Trigonal Tl3VSeS3 from first principles

This crystal was modelled from Tl3VSe4 (I-43m) by replacing 75% of the Se by S in an ordered pattern.

We optimised the atoms and lattice with plane-wave PBEsol in Quantum ESPRESSO, keeping the symmetry. We then ran G0W0@PBE (VASP) and the hybrid r2SCAN0 (VASP) on the result. For comparison we relaxed it with the machine-learned potential MACE-MPA-0.

Computing times, on virtual CPUs of a shared Intel Xeon server
Method | k-points | One run
PBEsol (Quantum ESPRESSO) | 5×5×5 | 3.1 min on 2 CPUs
TPSS (VASP) | 5×5×5 | not given
r2SCAN0 (VASP) | 3×3×3 | not given
G0W0@PBE (VASP) | 2×2×2 | not given
MACE-MPA-0 | n/a | under 1 s on 1 CPU
One run is the wall time to compute the 8-atom cell from scratch, at fixed geometry with those k-points, plus any analysis of its bands, orbitals and charges, which differs between methods.

The G0W0@PBE gap is rough, as its k-mesh is coarse. The r2SCAN0 k-mesh misses a band edge, which was reached by a step of 0.45 eV along the PBEsol bands. Spin-orbit coupling is left out of the properties listed below, though the crystal holds Tl. The formation energy's elemental references include the S8 molecule.

Property | Method and value
Band gap (eV) | PBEsol gives 1.50, G0W0@PBE gives 2.65, r2SCAN0 gives 3.13
Formation energy (eV/atom) | PBEsol gives −0.566, MACE-MPA-0 gives −0.603
Volume per atom (Å³) | PBEsol gives 26.25, MACE-MPA-0 gives 27.92
Bulk modulus (GPa) | MACE-MPA-0 gives 26
Harmonic-mean hole mass (m_e) | PBEsol gives 0.79

In PBEsol the gap is direct; the valence edge is mainly Se p and S p; the conduction edge is mainly V d.

At 0 K, MACE-MPA-0 finds a vibration that is very soft or unstable.

Trigonal, R3m (No. 160, hexagonal axes), with a = 10.439 Å, c = 6.675 Å
V 3a (0, 0, 0.993)
S 9b (0.2222, 0.1111, 0.104)
Se 3a (0, 0, 0.649)
Tl 9b (0.0189, 0.5094, 0.015)